Monoclinic CuPd3Au2Sn8 from first principles

This crystal was derived from Pd2AuSn4 (R-3m) by replacing 25% of the Pd by Ag in an ordered pattern, then replacing Ag by Cu.

Method
r2SCAN: meta-GGA DFT (our DFT code), gave the structure
HSE06: hybrid DFT (our DFT code), relaxed for itself
PBEsol: plane-wave DFT (our DFT code), relaxed for itself
PET-OMat-S: machine-learned potential, relaxed for itself

Computing times, on virtual CPUs of a shared AMD EPYC server
Method | k-points | One run
r2SCAN (our DFT code) | 7×4×4 | 2.5 min on 2 CPUs
r2SCAN (VASP) | 7×4×4 | not given
PBEsol (our DFT code) | 7×4×4 | 2.7 min on 1 CPU
OFR2 (VASP) | 7×4×4 | not given
r2SCAN (our DFT code, second run) | 7×4×4 | 78 s on 2 CPUs
HSE06 (our DFT code) | 7×4×4 | 2.4 min on 8 CPUs
PET-OMat-S | n/a | under 1 s on 1 CPU
One run is the wall time to compute the 14-atom cell from scratch, at fixed geometry with those k-points, plus any analysis of its bands, orbitals and charges, which differs between methods.

HSE06 tends to make a metal's bands too wide and its moments too large, so a GGA is often nearer to measurement. The density of states is a broadened average over interpolated bands, and can be 20% or more from the value at the Fermi level itself.

Properties
Property | r2SCAN | HSE06 | PBEsol | PET-OMat-S
Formation energy (eV/atom) | −0.262 | −0.331 | −0.339 | −0.299
Volume per atom (Å³) | 21.78 | 21.77 | 21.39 | 22.49
Bulk modulus (GPa) | n/a | n/a | n/a | 76
Density of states within 0.4 eV of E_F (states/eV per atom) | 0.34 | 0.31 | 0.36 | n/a

It has no band gap in r2SCAN. It has none in HSE06 either.

Stability
At 0 K, PET-OMat-S finds no imaginary vibration in a supercell of 28 atoms.

Structure
Monoclinic, Pm (No. 6), with a = 7.606 Å, b = 4.350 Å, c = 9.552 Å, β = 105.2°
Cu 1b (0.599, 1/2, 0.295)
Pd 1a (0.101, 0, 0.300), 1b (0.401, 1/2, 0.705), 1a (0.897, 0, 0.698)
Sn 1b (0.697, 1/2, 0.596), 1a (0.198, 0, 0.600), 1b (0.307, 1/2, 0.401), 1a (0.796, 0, 0.396), 1a (0.381, 0, 0.155), 1b (0.887, 1/2, 0.155), 1a (0.615, 0, 0.847), 1b (0.117, 1/2, 0.845)
Au 1a (0.999, 0, 0.998), 1b (0.504, 1/2, 0.009)